CeHf3Si4 (Pm)

This crystal was built from LaHf3Si4 (Pm; itself made from HfSi by substitution) by replacing La by Ce.

r2SCAN: meta-GGA DFT (VASP), gave the structure
PBEsol: plane-wave DFT (VASP), relaxed for itself
PET-OMat-S: machine-learned potential, relaxed for itself
revTPSS: meta-GGA DFT (VASP), at the r2SCAN geometry

Computing times, on virtual CPUs of a shared server
Method | k-points | One run
r2SCAN (VASP) | 6×9×5 | not given
r2SCAN (GPAW) | 6×9×5 | 4.6 min on 8 CPUs
revTPSS (VASP) | 6×9×5 | not given
PET-OMat-S | n/a | under 1 s on 1 CPU
One run is the wall time to compute the 8-atom cell from scratch, at fixed geometry with those k-points, plus any analysis of its bands, orbitals and charges, which differs between methods.

The density of states is a broadened average over interpolated bands, and can be 20% or more from the value at the Fermi level itself. The orbitals' densities at the program's own Fermi level add up to more than the r2SCAN density of states. Two such values in three are over 10% too low, and some by half. PBEsol: Without U the 4f levels lie too near the Fermi level.

data_CeHf3Si4
_symmetry_space_group_name_H-M 'Pm'
_symmetry_Int_Tables_number 6
_cell_length_a 5.366
_cell_length_b 3.806
_cell_length_c 7.194
_cell_angle_alpha 90
_cell_angle_beta 91.22
_cell_angle_gamma 90
loop_
_atom_site_label
_atom_site_fract_x
_atom_site_fract_y
_atom_site_fract_z
Si1 0.8577 0.5 0.549
Si2 0.1375 0 0.4733
Si3 0.3656 0 0.945
Si4 0.6341 0.5 0.031
Ce1 0.1272 0.5 0.1783
Hf1 0.3788 0.5 0.6772
Hf2 0.6228 0 0.3295
Hf3 0.8762 0 0.8168

At 0 K, PET-OMat-S finds no imaginary vibration in a supercell of 32 atoms.

Formation energy (eV/atom): r2SCAN gives −0.720, PBEsol gives −0.763, PET-OMat-S gives −0.700
Volume per atom (Å³): r2SCAN gives 18.36, PBEsol gives 18.05, PET-OMat-S gives 18.53
Bulk modulus (GPa): PET-OMat-S gives 125
Density of states at E_F (states/eV per atom): r2SCAN gives 0.56, PBEsol gives 0.65, revTPSS gives 0.63

It has no band gap in r2SCAN, and the states at the Fermi level are mainly Ce f and Hf d.